Relaxed structures: BaZrO3

In BaZrO3, one Ba atom in 8 was replaced by Hf or Bi. All runs used one cell of 40 atoms, in which the atoms and the lattice relaxed.

Hf substituting for Ba in BaZrO3 (Pm-3m), 1 in 8, spin-polarized, relaxed in PBEsol:
40
Lattice="8.2963 0 -0.0001 0 8.394 0.0698 -0.0001 0.0698 8.3142" pbc="T T T"
Ba 4.151 0.027 0.028
O 2.378 2.107 0.061
O 5.925 2.107 0.061
Ba 4.151 4.124 0.119
Ba 0.003 4.167 0.084
O 4.151 6.314 1.767
O 2.076 4.273 2.025
O 6.226 4.273 2.024
Zr 2.034 6.385 2.048
Zr 6.268 6.385 2.049
Zr 2.066 2.123 2.092
Zr 6.235 2.123 2.092
O 0.003 2.236 2.067
O 2.21 0.054 2.23
O 6.092 0.055 2.231
O 4.151 2.223 2.389
O 0.003 6.294 2.466
Ba 0.003 0.068 3.954
Ba 4.151 0.056 4.104
Ba 0.003 4.246 4.094
Ba 4.151 4.21 4.104
O 1.865 2.191 4.247
O 6.437 2.191 4.247
O 2.327 6.284 4.193
O 5.975 6.284 4.193
O 4.151 2.035 6.108
O 0.003 6.459 6.056
Zr 2.121 6.26 6.229
Zr 6.18 6.26 6.229
Zr 2.078 2.122 6.298
Zr 6.223 2.123 6.298
O 1.989 4.209 6.353
O 6.313 4.209 6.354
O 1.903 8.397 6.367
O 6.398 8.397 6.367
O 4.151 6.313 6.589
O 0.003 1.799 6.813
Hf 0.003 8.126 7.407
O 1.568 6.602 8.296
O 6.734 6.603 8.296

Bi substituting for Ba in BaZrO3 (Pm-3m), 1 in 8, spin-polarized, relaxed in PBEsol:
40
Lattice="8.3728 0 0.029 0 8.3176 0 0.029 0 8.3854" pbc="T T T"
O 2.155 2.182 0.021
O 2.155 6.141 0.021
Ba 4.094 0.003 0.061
Ba 0.062 4.162 0.086
Ba 4.12 4.162 0.104
O 6.221 4.162 1.894
O 4.207 2.044 2.127
Zr 2.08 2.063 2.098
Zr 6.299 2.071 2.125
Zr 2.08 6.26 2.098
O 4.207 6.279 2.127
Zr 6.299 6.252 2.125
O 2.135 0.003 2.164
O 0.009 2.195 2.157
O 2.178 4.162 2.18
O 0.009 6.128 2.157
O 6.331 0.003 2.353
Ba 0.033 0.003 4.101
Ba 4.138 0.003 4.146
Ba 0.071 4.162 4.133
Ba 4.116 4.162 4.123
O 2.094 2.057 4.232
O 6.309 2.256 4.236
O 6.309 6.068 4.236
O 2.094 6.266 4.232
O 2.411 0.003 6.337
O 6.21 0.003 6.276
Zr 2.113 2.069 6.323
Zr 6.243 2.15 6.27
O 4.217 2.312 6.317
O 1.822 4.162 6.262
O 4.217 6.011 6.317
Zr 6.243 6.173 6.27
Zr 2.113 6.254 6.323
O 8.381 1.7 6.407
O 8.381 6.623 6.407
O 6.602 4.162 6.526
Bi 7.911 0.003 7.938
O 6.369 1.787 8.4
O 6.369 6.536 8.4
